YSeO3F (P-1)

YSeO3F was modelled from ScSeO3F (P-1) by replacing Sc by Y.

Method
PBEsol: plane-wave DFT (GPAW), gave the structure
HSE06: hybrid DFT (VASP), at the PBEsol geometry
SevenNet-l3i5+D3(BJ): machine-learned potential, relaxed for itself

Computing times, on virtual CPUs of a shared Intel Xeon server
Method | k-points | One run
PBEsol (GPAW) | 6×4×4 | 3.7 min on 6 CPUs
HSE06 (VASP) | 4×2×2 | not given
SevenNet-l3i5+D3(BJ) | n/a | under 1 s on 1 CPU
One run is the wall time to compute the 12-atom cell from scratch, at fixed geometry with those k-points, plus any analysis of its bands, orbitals and charges, which differs between methods.

Optical values are for the mean permittivity over polarisations, from direct transitions, broadened by 0.1 eV or more, and lack excitons, local fields and phonons. They have a k-mesh of their own (8×6×6), which can leave them a few per cent off. For HSE06 they come from the transitions of PBEsol, all moved by the difference between the direct gaps, which can jump by a few tenths of an eV where that gap changes its k-point or its bands. The onset of absorption is not the band gap. In tests on known crystals, it was typically 23% too low in PBEsol and 8% too low in r2SCAN, but 9% too high with the hybrid HSE06. In tests on transparent crystals, the index at 589 nm was typically 11% too high in PBEsol and 6% too high in r2SCAN, and 3 or 4% off with the hybrid HSE06.

Properties
Property | Method and value
Band gap (eV) | PBEsol gives 4.05, HSE06 gives 5.53
Formation energy (eV/atom) | PBEsol gives −2.449, SevenNet-l3i5+D3(BJ) gives −2.440
Volume per atom (Å³) | PBEsol gives 15.96, SevenNet-l3i5+D3(BJ) gives 16.76
Onset of strong absorption (10 per μm), in eV | PBEsol gives 4.61, HSE06 gives 5.98
Reflectance at 589 nm (%) | PBEsol gives 9.5, HSE06 gives 7.8

In PBEsol the gap is indirect; the valence edge is mainly O p; the conduction edge is mainly Se p and O p. The hybrid MN15 in the program VASP has no result, as it failed a test of convergence.

Experiment
A sample of this composition has been made, with a cell that fits P21/c (quoted by Wikipedia contributors (n.d.)).

Stability
At 0 K, SevenNet-l3i5+D3(BJ) finds no imaginary vibration in a supercell of 48 atoms.

Structure
The crystal is triclinic (P-1). Its primitive cell in extended XYZ format, in Å:
12
Lattice="4.3123 -0.1041 0.3589 -0.7756 6.4305 0.2637 0.0027 0.015 6.9266" pbc="T T T"
O 3.164 5.197 1.12
O 0.375 1.145 6.429
O 0.08 3.129 1.758
O 3.459 3.213 5.791
O -0.106 1.179 3.993
O 3.646 5.162 3.557
F 1.307 5.358 5.538
F 2.232 0.984 2.011
Y 0.085 0.861 1.73
Y 3.455 5.481 5.82
Se 0.484 2.327 5.161
Se 3.055 4.015 2.388